Relaxed structures from a DFT study of O on P's site in AlP (F-43m)

They can include metastable forms and reference structures, such as a clean host or a free molecule. Learned potentials proposed many of the starting structures, and made any amorphous part.

A periodic cell (Al27OP26, charge +1), relaxed in r2SCAN:
54
Lattice="-8.2175 0 8.2175 0 8.2175 8.2175 -8.2175 8.2175 0" pbc="T T T"
Al -8.103 8.319 0.28
Al -5.757 8.32 2.624
Al -8.105 10.671 2.626
P -4.111 4.112 4.086
P -6.91 6.862 4.093
P -9.577 9.535 4.094
Al -2.682 2.77 5.42
Al -5.456 5.535 5.419
Al -8.257 8.181 5.529
Al -5.494 10.941 5.477
P -6.883 4.161 6.788
P -4.112 6.865 6.849
P -12.279 9.572 6.799
P -6.864 9.572 6.849
P -9.566 12.332 6.846
P -9.628 6.811 6.891
Al -5.159 3.074 7.892
Al -2.681 5.535 8.194
Al -5.49 8.22 8.227
Al -8.213 10.945 8.223
Al -2.739 10.94 8.232
Al -5.491 13.688 8.228
Al -8.233 5.464 8.256
Al -10.97 8.207 8.258
P -9.523 4.011 9.616
P -6.854 6.841 9.59
P -12.425 6.913 9.608
P -9.588 9.583 9.591
P -4.113 9.571 9.6
P -6.863 12.323 9.6
P -12.27 12.374 9.617
P -9.574 15.078 9.648
O -15.351 9.293 9.872
Al -10.952 5.479 10.946
Al -5.488 10.944 10.95
Al -5.519 5.463 10.969
Al -8.219 8.21 10.957
Al -10.968 10.906 10.972
Al -8.252 13.64 10.991
Al -11.011 16.397 10.994
P -9.586 6.85 12.324
P -12.427 9.554 12.26
P -6.856 9.584 12.327
P -15.095 12.228 12.259
P -9.626 12.285 12.362
P -12.373 15.027 12.365
Al -10.955 8.22 13.695
Al -5.521 8.207 13.708
Al -8.237 10.908 13.706
Al -16.423 13.697 13.689
Al -10.991 13.662 13.728
P -12.352 12.296 15.09
P -9.523 9.554 15.165
P -15.088 15.13 15.163

A periodic cell (Al27OP26, charge -1), relaxed in r2SCAN:
54
Lattice="-8.2175 0 8.2175 0 8.2175 8.2175 -8.2175 8.2175 0" pbc="T T T"
Al -8.104 8.173 0.266
Al -5.746 8.176 2.625
Al -5.474 2.73 2.751
Al -10.929 8.235 2.779
P -9.459 9.649 3.979
P -4.091 4.112 4.095
P -6.895 6.799 4.134
Al -10.924 10.934 5.443
Al -8.215 2.732 5.535
Al -10.978 5.486 5.498
Al -5.458 5.487 5.46
Al -8.258 8.235 5.451
Al -13.699 8.268 5.56
P -6.866 4.194 6.812
P -4.102 6.868 6.838
P -6.858 9.59 6.837
P -9.576 12.328 6.828
P -9.643 6.905 6.855
P -12.43 9.714 6.951
Al -10.918 2.737 8.234
Al -8.25 5.515 8.202
Al -2.72 5.49 8.193
Al -5.479 8.23 8.215
Al -11.039 8.266 8.219
Al -8.23 10.95 8.213
Al -5.476 13.66 8.214
Al -5.698 2.919 8.438
P -9.508 4.065 9.588
P -12.389 6.864 9.592
P -6.852 6.873 9.588
P -9.613 9.598 9.593
P -4.1 9.586 9.595
P -6.861 12.307 9.601
P -12.293 12.415 9.599
P -9.612 15.017 9.634
O -15.371 8.916 9.889
Al -15.962 10.726 10.486
Al -10.93 5.458 10.927
Al -8.225 8.232 10.959
Al -11.015 10.954 10.951
Al -8.26 13.63 11
Al -13.681 13.734 10.986
P -12.437 9.535 12.234
P -15.068 12.288 12.246
P -9.589 6.854 12.324
P -6.856 9.595 12.348
P -9.635 12.274 12.374
P -12.336 15.124 12.38
Al -10.957 8.238 13.691
Al -13.714 10.958 13.655
Al -16.41 13.677 13.668
P -12.323 12.291 15.061
P -15.071 15.081 15.124
P -9.501 9.53 15.173

A periodic cell (Al27OP26, atomic moments summing to 0.3 μB), relaxed in r2SCAN:
54
Lattice="-8.2175 0 8.2175 0 8.2175 8.2175 -8.2175 8.2175 0" pbc="T T T"
Al -2.733 2.724 0.009
Al -5.488 5.48 0.008
Al -8.099 8.326 0.275
Al -5.753 8.326 2.62
Al -8.094 10.676 2.616
P -4.102 4.118 4.082
P -6.885 6.856 4.097
P -9.57 9.554 4.091
Al -2.696 2.764 5.434
Al -5.458 5.51 5.437
Al -8.214 2.731 5.506
Al -13.702 8.223 5.503
Al -8.245 8.188 5.504
Al -5.488 10.941 5.47
P -6.833 4.149 6.81
P -4.111 6.863 6.847
P -12.289 9.614 6.807
P -9.56 12.335 6.837
P -9.614 6.824 6.879
P -6.864 9.578 6.851
Al -5.388 2.829 8.127
Al -8.219 5.449 8.225
Al -2.696 5.512 8.193
Al -10.985 8.224 8.221
Al -5.488 8.216 8.225
Al -8.224 10.947 8.226
P -9.525 4.025 9.607
P -6.85 6.832 9.586
P -12.413 6.92 9.598
P -9.602 9.582 9.593
P -4.115 9.577 9.601
P -6.86 12.323 9.598
P -12.291 12.369 9.567
P -9.576 15.075 9.623
O -15.401 9.236 9.923
Al -10.952 5.485 10.938
Al -8.212 8.216 10.949
Al -10.987 10.949 10.949
Al -5.488 10.947 10.961
Al -13.706 13.667 10.956
Al -8.247 13.661 10.985
Al -10.983 16.407 10.984
P -9.586 6.859 12.321
P -12.408 9.565 12.256
P -6.856 9.584 12.338
P -15.087 12.242 12.262
P -9.615 12.291 12.351
P -12.36 15.042 12.351
Al -8.2 5.487 13.688
Al -10.96 8.225 13.698
Al -10.977 13.675 13.713
P -9.521 9.565 15.146
P -12.343 12.308 15.08
P -15.078 15.136 15.149

A periodic cell (Al27OP26, charge -1), relaxed in r2SCAN:
54
Lattice="-8.2175 0 8.2175 0 8.2175 8.2175 -8.2175 8.2175 0" pbc="T T T"
P -6.84 6.916 4.005
P -9.548 9.573 3.998
P -4.137 4.086 4.064
Al -2.765 2.686 5.429
Al -5.524 5.446 5.441
Al -0.018 5.417 5.412
Al -8.243 8.202 5.423
Al -2.771 8.177 5.429
P -9.59 6.826 6.82
P -4.144 6.815 6.801
P -6.868 9.572 6.812
P -9.621 12.288 6.796
P -6.837 4.011 6.896
P -12.407 9.57 6.878
Al -8.238 5.422 8.194
Al -2.786 5.423 8.171
Al -10.978 8.195 8.18
Al -5.501 8.19 8.181
Al -8.24 10.941 8.18
Al -8.27 0.106 8.255
Al -13.823 10.76 8.462
P -4.131 9.567 9.547
P -6.875 12.325 9.55
P -9.647 15.032 9.512
P -9.54 4.008 9.575
P -6.863 6.819 9.56
P -12.401 6.905 9.568
P -9.604 9.573 9.56
P -12.352 12.286 9.569
O -14.529 9.952 10.007
Al -16.176 10.66 10.678
Al -13.765 8.461 10.837
Al -10.973 5.443 10.892
Al -8.237 8.188 10.925
Al -2.75 8.184 10.916
Al -5.508 10.934 10.912
Al -13.711 13.652 10.947
Al -8.242 13.727 10.903
Al -10.95 10.964 10.951
P -15.108 12.235 12.234
P -9.616 6.81 12.279
P -12.315 9.595 12.321
P -6.873 9.57 12.295
P -9.571 12.345 12.31
P -12.357 15.061 12.311
Al -5.529 8.188 13.7
Al -8.239 10.933 13.691
Al -13.708 10.962 13.667
Al -10.977 13.687 13.671
P -9.662 9.563 14.983
P -15.168 15.071 15.044
P -12.356 12.344 15.056
Al -10.966 10.941 16.393
Al -13.749 13.733 16.394

A periodic cell (Al27OP26, charge -1), relaxed in r2SCAN:
54
Lattice="-8.2175 0 8.2175 0 8.2175 8.2175 -8.2175 8.2175 0" pbc="T T T"
Al -5.467 2.734 2.758
Al -8.155 5.537 2.755
Al -2.718 5.457 2.768
P -6.718 6.95 4.007
P -4.092 4.093 4.137
P -9.586 9.565 4.088
Al -8.157 8.198 5.416
Al -8.165 2.747 5.538
Al -5.494 5.432 5.513
Al -10.922 5.472 5.481
Al -13.675 8.207 5.537
Al -2.728 8.19 5.494
Al -10.956 10.923 5.514
Al -8.183 13.682 5.498
P -9.494 6.816 6.818
P -6.83 9.577 6.84
P -4.101 6.818 6.86
P -12.311 9.552 6.919
P -9.569 12.317 6.862
P -6.741 3.942 7.011
Al -8.168 5.407 8.209
Al -13.685 5.516 8.234
Al -10.876 8.17 8.197
Al -5.472 8.194 8.22
Al -8.188 10.947 8.227
Al -10.963 13.66 8.248
Al -8.281 0.225 8.375
Al -13.774 10.484 8.682
O -15.823 9.763 9.413
P -9.625 4.116 9.56
P -12.232 6.813 9.577
P -6.83 6.819 9.596
P -9.546 9.577 9.601
P -4.114 9.582 9.59
P -12.322 12.256 9.618
P -6.825 12.335 9.597
P -9.584 15.084 9.605
Al -8.28 2.571 10.724
Al -13.521 8.469 10.699
Al -8.186 8.2 10.973
Al -10.889 10.974 11.001
Al -13.686 13.633 10.965
Al -10.986 16.404 10.981
P -15.121 12.219 12.234
P -9.559 6.832 12.348
P -12.249 9.601 12.367
P -6.823 9.574 12.354
P -9.5 12.356 12.351
P -12.349 15.031 12.353
Al -13.694 10.946 13.661
P -9.622 9.61 15.046
P -12.362 12.355 15.037
P -15.106 15.164 15.179
Al -10.998 10.974 16.408

A periodic cell (Al64OP63, charge +1), relaxed in r2SCAN:
128
Lattice="-10.9567 0 10.9567 0 10.9567 10.9567 -10.9567 10.9567 0" pbc="T T T"
Al -10.832 11.078 0.273
Al -8.488 11.078 2.616
Al -10.832 13.422 2.616
Al -5.467 2.746 2.727
Al -8.21 5.488 2.726
P -4.086 4.118 4.086
P -6.84 6.872 4.084
P -9.616 9.608 4.087
P -12.305 12.298 4.088
Al -2.703 2.755 5.444
Al -5.45 5.507 5.444
Al -8.202 8.251 5.444
Al -8.204 2.752 5.458
Al -10.972 10.94 5.5
P -6.824 4.133 6.815
P -9.59 6.884 6.812
P -4.087 6.87 6.826
P -6.84 9.61 6.826
P -15.029 12.325 6.813
P -9.584 12.329 6.835
P -12.302 15.075 6.826
P -12.338 9.576 6.865
Al -5.413 2.778 8.153
Al -8.18 5.542 8.152
Al -2.703 5.507 8.19
Al -16.441 8.215 8.224
Al -10.953 8.219 8.228
Al -5.45 8.25 8.19
Al -13.695 10.96 8.228
Al -8.209 10.969 8.207
Al -10.943 13.703 8.207
P -9.59 4.165 9.531
P -17.749 12.326 9.533
P -12.322 6.838 9.593
P -6.824 6.879 9.564
P -15.077 9.593 9.595
P -9.579 9.6 9.578
P -4.085 9.61 9.58
P -12.314 12.336 9.578
P -6.84 12.334 9.581
P -15.031 15.09 9.564
P -9.578 15.073 9.581
P -12.301 17.829 9.58
Al -7.889 3.07 10.628
Al -5.412 5.542 10.92
Al -8.203 8.238 10.944
Al -2.704 8.251 10.942
Al -5.466 10.968 10.95
Al -13.674 13.709 10.945
Al -13.675 2.74 10.956
Al -16.425 5.487 10.958
Al -10.951 5.486 10.977
Al -19.172 8.237 10.956
Al -13.695 8.218 10.956
Al -16.427 10.963 10.979
Al -10.949 10.964 10.952
Al -8.21 13.701 10.951
Al -10.943 16.445 10.95
P -12.224 4.012 12.331
P -15.057 6.855 12.333
P -9.572 6.863 12.312
P -12.32 9.592 12.316
P -6.837 9.599 12.319
P -17.901 9.689 12.33
P -15.049 12.34 12.314
P -9.58 12.333 12.32
P -4.095 12.329 12.324
P -17.748 15.12 12.33
P -12.313 15.076 12.319
P -6.84 15.073 12.319
P -15.029 17.841 12.33
P -9.584 17.819 12.324
P -12.304 20.565 12.356
O -20.828 12.039 12.612
Al -13.641 5.45 13.677
Al -8.237 5.485 13.691
Al -10.945 8.23 13.685
Al -5.487 8.219 13.694
Al -16.46 8.27 13.677
Al -13.68 10.966 13.686
Al -8.211 10.964 13.69
Al -16.426 13.674 13.691
Al -10.949 13.699 13.69
Al -13.694 16.424 13.693
Al -10.972 19.152 13.712
Al -13.716 21.897 13.712
P -12.306 6.851 15.046
P -15.062 9.607 15.047
P -17.901 12.321 14.964
P -20.548 14.969 14.965
P -9.576 9.592 15.06
P -12.321 12.336 15.062
P -6.837 12.336 15.055
P -15.076 15.06 15.062
P -9.579 15.076 15.053
P -17.811 17.795 15.062
P -12.338 17.788 15.078
P -15.082 20.533 15.079
Al -10.937 5.45 16.382
Al -13.676 8.235 16.417
Al -8.216 8.218 16.436
Al -16.462 10.975 16.383
Al -10.945 10.966 16.421
Al -5.488 10.96 16.435
Al -19.172 13.696 16.415
Al -13.695 13.696 16.435
Al -16.44 16.43 16.439
Al -10.952 16.425 16.434
Al -13.702 19.167 16.443
P -12.306 9.607 17.803
P -15.057 12.319 17.797
P -9.574 12.34 17.79
P -17.81 15.058 17.799
P -12.322 15.06 17.816
P -20.549 17.812 17.798
P -15.07 17.801 17.81
P -17.811 20.55 17.817
Al -10.936 8.27 19.201
Al -13.642 10.975 19.203
Al -8.238 10.963 19.168
Al -16.425 13.693 19.165
Al -10.951 13.675 19.166
Al -19.174 16.443 19.166
Al -13.699 16.43 19.18
P -12.224 12.321 20.641
P -15.059 15.058 20.551
P -17.811 17.811 20.551
P -20.547 20.645 20.642

A periodic cell (Al64OP63, charge -1), relaxed in r2SCAN:
128
Lattice="-10.9567 0 10.9567 0 10.9567 10.9567 -10.9567 10.9567 0" pbc="T T T"
Al -5.462 5.465 0.003
Al -10.842 10.905 0.272
Al -8.489 10.907 2.625
Al -5.46 2.728 2.737
Al -5.5 8.228 2.729
Al -13.654 10.971 2.777
P -12.167 12.384 3.95
P -4.074 4.096 4.09
P -6.838 6.834 4.106
P -9.628 9.524 4.142
Al -10.993 10.972 5.438
Al -13.609 13.656 5.392
Al -8.216 2.736 5.493
Al -5.448 5.461 5.464
Al -13.713 8.217 5.496
Al -8.211 8.202 5.478
Al -16.436 10.967 5.51
P -6.837 4.115 6.842
P -9.598 6.862 6.842
P -4.096 6.852 6.835
P -12.349 9.609 6.847
P -6.849 9.598 6.832
P -9.592 12.32 6.824
P -15.06 12.36 6.842
P -12.307 15.053 6.813
Al -13.704 5.48 8.231
Al -8.203 5.51 8.192
Al -16.448 8.225 8.232
Al -10.97 8.237 8.209
Al -5.461 8.238 8.201
Al -13.727 10.967 8.219
Al -8.226 10.963 8.204
Al -10.954 13.685 8.201
Al -13.681 16.418 8.188
Al -8.22 16.422 8.202
Al -10.947 19.185 8.239
Al -10.942 2.738 8.272
Al -19.179 11.004 8.299
Al -16.482 13.692 8.264
P -9.588 4.197 9.541
P -12.356 6.888 9.581
P -6.832 6.876 9.571
P -15.114 9.624 9.607
P -9.59 9.596 9.584
P -4.092 9.598 9.588
P -12.335 12.329 9.582
P -6.845 12.321 9.585
P -15.059 15.072 9.575
P -9.588 15.055 9.581
P -12.323 17.791 9.577
P -17.938 12.441 9.72
Al -10.981 5.497 10.935
Al -5.451 5.511 10.941
Al -13.645 2.739 10.976
Al -13.729 8.241 10.959
Al -8.215 8.223 10.955
Al -16.516 11.004 10.961
Al -10.964 10.962 10.954
Al -5.465 10.963 10.965
Al -13.71 13.693 10.956
Al -8.215 13.69 10.955
Al -10.962 16.417 10.956
Al -8.216 19.138 10.956
Al -13.695 19.159 10.951
Al -8.451 2.927 11.194
P -12.224 4.044 12.325
P -15.059 6.841 12.335
P -9.581 6.852 12.321
P -17.875 9.606 12.328
P -12.332 9.594 12.327
P -6.844 9.596 12.329
P -15.09 12.334 12.327
P -9.589 12.326 12.329
P -4.085 12.32 12.332
P -12.338 15.057 12.333
P -6.841 15.055 12.327
P -17.757 15.156 12.328
P -15.059 17.82 12.337
P -9.597 17.779 12.337
P -12.358 20.48 12.368
O -20.854 11.625 12.635
Al -21.395 13.464 13.179
Al -13.634 5.428 13.662
Al -10.95 8.217 13.69
Al -13.708 10.966 13.688
Al -8.214 10.962 13.704
Al -16.489 13.696 13.681
Al -10.963 13.69 13.703
Al -13.725 16.411 13.705
Al -8.216 16.417 13.702
Al -19.152 16.455 13.721
Al -10.993 19.112 13.733
Al -16.425 19.194 13.71
P -17.935 12.28 14.946
P -20.542 15.002 14.964
P -12.314 6.839 15.053
P -15.075 9.592 15.055
P -9.587 9.594 15.072
P -12.334 12.325 15.074
P -6.843 12.33 15.075
P -15.098 15.041 15.076
P -9.594 15.057 15.077
P -17.798 17.845 15.096
P -12.364 17.757 15.103
P -15.064 20.566 15.089
Al -13.684 8.22 16.423
Al -16.486 10.973 16.377
Al -10.948 10.966 16.447
Al -19.193 13.697 16.385
Al -13.71 13.689 16.449
Al -21.879 16.386 16.374
Al -16.447 16.437 16.444
Al -10.966 16.411 16.465
Al -19.176 19.198 16.468
P -12.317 9.592 17.814
P -15.069 12.301 17.807
P -9.588 12.333 17.83
P -17.812 15.042 17.79
P -12.337 15.04 17.838
P -20.552 17.798 17.799
P -15.081 17.805 17.821
P -17.824 20.581 17.854
Al -13.638 10.972 19.224
Al -16.429 13.688 19.169
P -17.801 17.778 20.541
P -15.051 15.041 20.552
P -20.545 20.562 20.614
P -12.208 12.278 20.674

A periodic cell (Al64OP63, atomic moments summing to 0.3 μB), relaxed in r2SCAN:
128
Lattice="-10.9567 0 10.9567 0 10.9567 10.9567 -10.9567 10.9567 0" pbc="T T T"
Al -10.83 11.08 0.275
Al -8.492 11.081 2.612
Al -10.83 13.42 2.612
Al -5.466 2.739 2.732
Al -8.215 5.488 2.731
P -4.085 4.112 4.087
P -6.843 6.869 4.088
P -9.608 9.603 4.09
P -12.306 12.304 4.09
Al -2.708 2.745 5.448
Al -5.452 5.501 5.446
Al -8.212 8.243 5.449
Al -5.481 0.004 5.487
Al -8.207 2.748 5.471
Al -10.951 5.473 5.486
Al -10.973 10.938 5.49
P -6.824 4.132 6.814
P -9.579 6.874 6.823
P -4.089 6.867 6.828
P -6.846 9.604 6.827
P -15.039 12.336 6.821
P -9.585 12.328 6.83
P -12.303 15.069 6.824
P -12.338 9.576 6.864
Al -8.213 0.022 8.234
Al -10.936 2.743 8.238
Al -5.439 2.772 8.179
Al -13.69 5.474 8.221
Al -8.184 5.515 8.179
Al -2.706 5.502 8.19
Al -16.437 8.224 8.22
Al -10.953 8.209 8.221
Al -5.454 8.247 8.193
Al -13.704 10.961 8.221
Al -8.216 10.964 8.206
Al -10.949 13.696 8.207
P -9.554 4.153 9.544
P -17.761 12.359 9.543
P -12.321 6.838 9.599
P -6.826 6.881 9.565
P -15.074 9.593 9.599
P -9.582 9.592 9.577
P -4.087 9.605 9.586
P -12.323 12.332 9.578
P -6.843 12.328 9.583
P -15.03 15.089 9.562
P -9.586 15.071 9.581
P -12.304 17.826 9.581
Al -8.124 2.829 10.866
Al -5.438 5.516 10.922
Al -8.208 8.226 10.947
Al -10.949 10.964 10.948
Al -13.69 13.705 10.947
Al -8.21 13.704 10.949
Al -13.669 2.741 10.953
Al -16.43 5.482 10.954
Al -10.937 5.458 10.954
Al -19.17 8.24 10.953
Al -13.693 8.219 10.957
Al -2.708 8.243 10.951
Al -16.452 10.978 10.952
Al -5.466 10.964 10.955
Al -10.948 16.445 10.955
P -12.226 4.012 12.334
P -9.573 6.846 12.312
P -15.062 6.852 12.329
P -12.317 9.596 12.317
P -6.837 9.592 12.321
P -17.902 9.691 12.329
P -15.067 12.339 12.316
P -9.579 12.334 12.318
P -4.091 12.328 12.325
P -17.761 15.112 12.294
P -12.322 15.074 12.32
P -6.842 15.07 12.325
P -15.04 17.831 12.318
P -9.585 17.821 12.324
P -12.307 20.56 12.349
O -20.898 11.968 12.681
Al -13.64 5.446 13.677
Al -10.94 8.223 13.68
Al -5.481 8.209 13.693
Al -16.468 8.272 13.675
Al -13.689 10.97 13.681
Al -8.209 10.963 13.688
Al -16.455 13.7 13.675
Al -10.948 13.704 13.688
Al -19.171 16.415 13.677
Al -13.704 16.43 13.69
Al -10.974 19.157 13.714
Al -13.707 21.895 13.714
P -12.307 6.854 15.046
P -15.064 9.606 15.045
P -17.9 12.317 14.963
P -20.551 14.968 14.966
P -9.578 9.596 15.056
P -12.317 12.336 15.056
P -6.838 12.331 15.061
P -15.075 15.054 15.059
P -9.581 15.074 15.061
P -17.817 17.795 15.06
P -12.339 17.786 15.078
P -15.082 20.533 15.077
Al -10.937 5.447 16.379
Al -13.68 8.235 16.419
Al -8.218 8.219 16.433
Al -16.468 10.973 16.383
Al -10.942 10.971 16.428
Al -19.169 13.697 16.408
Al -13.693 13.696 16.432
Al -16.438 16.431 16.429
Al -13.705 19.165 16.444
P -12.306 9.606 17.802
P -15.061 12.323 17.8
P -9.576 12.34 17.806
P -17.807 15.061 17.796
P -12.32 15.054 17.815
P -20.546 17.808 17.802
P -15.073 17.796 17.812
P -17.816 20.55 17.814
Al -10.935 8.273 19.207
Al -13.643 10.973 19.207
Al -16.43 13.696 19.17
Al -19.171 16.439 19.17
P -15.057 15.061 20.547
P -17.806 17.814 20.545
P -12.225 12.317 20.64
P -20.546 20.647 20.642

A periodic cell (Al27OP26, charge +1), relaxed in r2SCAN:
54
Lattice="-8.2175 0 8.2175 0 8.2175 8.2175 -8.2175 8.2175 0" pbc="T T T"
Al -2.737 5.481 2.752
P -4.112 4.108 4.103
P -6.85 6.895 4.06
P -9.546 9.585 4.069
Al -2.736 2.755 5.479
Al -10.953 5.479 5.477
Al -5.463 5.481 5.479
Al -0.009 5.484 5.48
Al -8.213 8.217 5.481
Al -2.735 8.207 5.479
Al -5.476 10.954 5.48
P -9.585 6.85 6.845
P -6.845 9.589 6.847
P -6.848 4.069 6.887
P -4.111 6.858 6.853
P -12.363 9.585 6.887
P -9.579 12.328 6.853
Al -8.214 5.483 8.215
Al -2.736 5.482 8.206
Al -10.948 8.218 8.217
Al -5.481 8.224 8.224
Al -8.208 10.952 8.223
Al -2.74 10.955 8.214
Al -5.474 13.689 8.215
Al -13.808 10.835 8.329
Al -16.291 8.349 8.356
P -9.547 4.071 9.58
P -6.845 6.848 9.586
P -12.371 6.896 9.58
O -15.062 9.56 9.577
P -9.584 9.59 9.587
P -4.104 9.59 9.586
P -12.366 12.284 9.588
P -6.845 12.331 9.587
P -9.534 15.116 9.59
Al -13.825 8.338 10.823
Al -16.33 10.847 10.85
Al -5.476 5.48 10.956
Al -8.206 8.224 10.95
Al -2.74 8.216 10.955
Al -10.952 10.955 10.955
Al -5.481 10.95 10.951
Al -8.216 13.691 10.956
P -9.58 6.859 12.32
P -12.374 9.59 12.274
P -6.846 9.591 12.328
P -15.061 12.287 12.287
P -9.588 12.329 12.326
P -12.323 15.066 12.325
Al -5.475 8.216 13.691
Al -8.216 10.957 13.692
P -9.533 9.59 15.115
P -12.322 12.329 15.06
P -15.058 15.115 15.114

A periodic cell (Al27OP26, charge -1), relaxed in r2SCAN:
54
Lattice="-8.2175 0 8.2175 0 8.2175 8.2175 -8.2175 8.2175 0" pbc="T T T"
Al -5.477 2.74 2.737
Al -8.223 5.503 2.746
Al -10.933 8.222 2.751
P -4.11 4.117 4.107
P -6.827 6.904 4.064
P -9.54 9.625 4.063
Al -8.214 2.75 5.507
Al -10.953 5.477 5.476
Al -5.487 5.487 5.475
Al -13.683 8.222 5.499
Al -8.227 8.223 5.455
Al -10.953 10.953 5.48
P -9.582 6.848 6.848
P -4.105 6.855 6.849
P -6.846 9.592 6.839
P -6.805 4.065 6.892
P -12.37 9.623 6.892
P -9.579 12.336 6.851
Al -10.925 2.75 8.215
Al -8.217 5.444 8.213
Al -13.688 5.501 8.209
Al -10.974 8.223 8.204
Al -5.478 8.221 8.22
Al -8.213 10.959 8.219
Al -10.947 13.704 8.231
Al -16.252 8.377 8.402
Al -13.86 10.764 8.395
P -12.37 12.285 9.548
P -9.542 4.069 9.623
P -6.845 6.838 9.584
P -12.366 6.901 9.602
O -15.055 9.508 9.578
P -9.592 9.592 9.588
P -4.096 9.593 9.585
P -6.846 12.343 9.588
P -9.54 15.122 9.57
Al -13.867 8.374 10.773
Al -16.264 10.767 10.781
Al -10.959 5.485 10.946
Al -8.211 8.219 10.953
Al -10.985 10.966 10.953
Al -13.694 13.66 10.959
P -9.585 6.856 12.327
P -12.37 9.563 12.281
P -6.847 9.594 12.334
P -15.105 12.282 12.28
P -9.585 12.324 12.323
P -12.328 15.064 12.322
Al -10.954 8.232 13.697
Al -13.697 10.966 13.666
Al -16.418 13.704 13.701
P -9.538 9.564 15.109
P -12.325 12.326 15.062
P -15.081 15.122 15.11

A periodic cell (Al27OP26, charge +1), relaxed in HSE06:
54
Lattice="-8.2175 0 8.2175 0 8.2175 8.2175 -8.2175 8.2175 0" pbc="T T T"
Al -8.103 8.319 0.28
Al -5.757 8.32 2.624
Al -8.105 10.671 2.626
P -4.111 4.112 4.086
P -6.91 6.862 4.093
P -9.577 9.535 4.094
Al -2.682 2.77 5.42
Al -5.456 5.535 5.419
Al -8.257 8.181 5.529
Al -5.494 10.941 5.477
P -6.883 4.161 6.788
P -4.112 6.865 6.849
P -12.279 9.572 6.799
P -6.864 9.572 6.849
P -9.566 12.332 6.846
P -9.628 6.811 6.891
Al -5.159 3.074 7.892
Al -2.681 5.535 8.194
Al -5.49 8.22 8.227
Al -8.213 10.945 8.223
Al -2.739 10.94 8.232
Al -5.491 13.688 8.228
Al -8.233 5.464 8.256
Al -10.97 8.207 8.258
P -9.523 4.011 9.616
P -6.854 6.841 9.59
P -12.425 6.913 9.608
P -9.588 9.583 9.591
P -4.113 9.571 9.6
P -6.863 12.323 9.6
P -12.27 12.374 9.617
P -9.574 15.078 9.648
O -15.351 9.293 9.872
Al -10.952 5.479 10.946
Al -5.488 10.944 10.95
Al -5.519 5.463 10.969
Al -8.219 8.21 10.957
Al -10.968 10.906 10.972
Al -8.252 13.64 10.991
Al -11.011 16.397 10.994
P -9.586 6.85 12.324
P -12.427 9.554 12.26
P -6.856 9.584 12.327
P -15.095 12.228 12.259
P -9.626 12.285 12.362
P -12.373 15.027 12.365
Al -10.955 8.22 13.695
Al -5.521 8.207 13.708
Al -8.237 10.908 13.706
Al -16.423 13.697 13.689
Al -10.991 13.662 13.728
P -12.352 12.296 15.09
P -9.523 9.554 15.165
P -15.088 15.13 15.163

A periodic cell (Al27OP26, charge -1), relaxed in HSE06:
54
Lattice="-8.2175 0 8.2175 0 8.2175 8.2175 -8.2175 8.2175 0" pbc="T T T"
Al -8.101 8.171 0.266
Al -5.746 8.174 2.619
Al -5.475 2.727 2.748
Al -10.922 8.243 2.79
P -9.451 9.672 3.97
P -4.089 4.106 4.096
P -6.895 6.804 4.136
Al -8.27 8.243 5.443
Al -10.923 10.924 5.444
Al -8.217 2.73 5.54
Al -10.98 5.488 5.501
Al -5.455 5.488 5.457
Al -13.696 8.274 5.565
P -6.861 4.193 6.814
P -4.099 6.872 6.835
P -6.858 9.586 6.831
P -9.575 12.324 6.825
P -9.644 6.909 6.857
P -12.435 9.73 6.956
Al -10.911 2.741 8.239
Al -8.258 5.51 8.201
Al -2.717 5.492 8.191
Al -5.481 8.229 8.217
Al -11.045 8.273 8.216
Al -8.228 10.946 8.213
Al -5.471 13.661 8.209
Al -5.709 2.916 8.45
P -9.501 4.062 9.603
P -12.385 6.863 9.592
P -6.852 6.862 9.588
P -9.615 9.597 9.594
P -4.095 9.585 9.595
P -6.859 12.311 9.598
P -12.295 12.415 9.595
P -9.614 15.02 9.636
O -15.371 8.906 9.887
Al -15.942 10.729 10.466
Al -10.929 5.455 10.929
Al -8.223 8.227 10.959
Al -11.022 10.95 10.953
Al -8.261 13.63 11.002
Al -13.681 13.73 10.995
P -12.445 9.532 12.233
P -15.083 12.284 12.239
P -9.591 6.854 12.327
P -6.858 9.595 12.351
P -9.638 12.272 12.376
P -12.337 15.128 12.383
Al -13.72 10.962 13.648
Al -10.956 8.247 13.689
Al -16.409 13.675 13.667
P -12.322 12.283 15.06
P -15.072 15.08 15.121
P -9.5 9.527 15.178

A periodic cell (Al27OP26, net moment 1 μB), relaxed in HSE06:
54
Lattice="-8.2175 0 8.2175 0 8.2175 8.2175 -8.2175 8.2175 0" pbc="T T T"
Al -2.73 2.729 0.015
Al -5.489 5.482 0.008
Al -8.095 8.328 0.274
Al -5.751 8.328 2.616
Al -8.095 10.678 2.616
P -4.104 4.122 4.089
P -6.88 6.859 4.095
P -9.57 9.553 4.09
Al -2.697 2.761 5.435
Al -5.464 5.513 5.444
Al -8.223 2.718 5.506
Al -13.706 8.222 5.506
Al -8.246 8.184 5.506
Al -5.495 10.947 5.468
P -6.838 4.139 6.808
P -4.099 6.869 6.837
P -12.292 9.614 6.811
P -9.568 12.339 6.839
P -9.617 6.823 6.883
P -6.86 9.574 6.851
Al -5.393 2.825 8.133
Al -8.216 5.449 8.226
Al -2.703 5.514 8.2
Al -10.988 8.222 8.227
Al -5.487 8.207 8.223
Al -8.221 10.95 8.22
P -9.518 4.028 9.612
P -6.858 6.838 9.594
P -12.416 6.917 9.603
P -9.598 9.586 9.588
P -4.114 9.573 9.595
P -6.86 12.324 9.598
P -12.288 12.358 9.573
P -9.575 15.079 9.62
O -15.404 9.235 9.926
Al -10.954 5.48 10.935
Al -8.222 8.217 10.959
Al -10.987 10.936 10.958
Al -5.482 10.949 10.958
Al -13.706 13.666 10.953
Al -8.247 13.664 10.985
Al -10.986 16.403 10.986
P -9.589 6.846 12.325
P -12.421 9.562 12.262
P -6.852 9.586 12.335
P -15.092 12.245 12.255
P -9.615 12.291 12.351
P -12.363 15.039 12.354
Al -10.952 8.236 13.689
Al -16.414 13.699 13.691
Al -10.98 13.67 13.718
P -12.348 12.303 15.085
P -9.526 9.56 15.157
P -15.084 15.135 15.15
